GeCO4 (P4/nbm)

This crystal was modelled from PbCO4 (Pnc2; itself made from PbO2 by substitution) by replacing Pb by Ge.

VASP relaxed the cell in PBE, with PBE PAW potentials (C, O, Ge_d), a 520 eV cutoff, Gaussian smearing of 0.1 eV. A copy was also relaxed with the machine-learned potential MACE-MPA-0.

Computing times, on virtual CPUs of a shared server
Method | k-points | One run
PBE (VASP) | 8×6×6 | 2.3 min on 1 CPU
MACE-MPA-0 | n/a | under 1 s on 1 CPU
One run is the wall time to compute the 12-atom cell from scratch, at fixed geometry with those k-points, plus any analysis of its bands, orbitals and charges, which differs between methods.

A machine-learned potential finds that this structure, once disturbed, distorts and gains at least 300 meV per atom. The density of states is a broadened average over interpolated bands, and can be 20% or more from the value at the Fermi level itself. The orbitals' densities at the program's own Fermi level add up to more than the PBE density of states. Two such values in three are over 10% too low, and some by half. The formation energy's elemental references include diamond-cubic C. A review of the runs doubts the density of states from PBE (VASP), as the average over energy may be far from the value at the Fermi level itself, and can even change the other way. A review of the runs doubts the density of states, as the average over energy may be centred away from the program's own Fermi level.

Formation energy (eV/atom): PBE gives −0.637, MACE-MPA-0 gives −0.913
Volume per atom (Å³): PBE gives 8.10, MACE-MPA-0 gives 8.16
Density of states within 0.4 eV of E_F (states/eV per atom): PBE gives 0.43

It has no band gap in PBE, and the states at the Fermi level are mainly O p. Local-orbital LDA in the program CP2K disagrees on the density of states within 0.4 eV of E_F, giving 0.15 states/eV per atom.

At 0 K, MACE-MPA-0 finds it unstable against strain.

The crystal is tetragonal (P4/nbm). Its primitive cell in fractional coordinates:
a, b, c = 3.952, 4.959, 4.959 Å; α, β, γ = 90°, 90°, 90°
C 0 0.5 0.25
C 0 0 0.75
O 0.228 0.6564 0.0936
O 0.228 0.3436 0.4064
O 0.772 0.6564 0.4064
O 0.772 0.3436 0.0936
O 0.772 0.8436 0.9064
O 0.772 0.1564 0.5936
O 0.228 0.8436 0.5936
O 0.228 0.1564 0.9064
Ge 0.5 0 0.25
Ge 0.5 0.5 0.75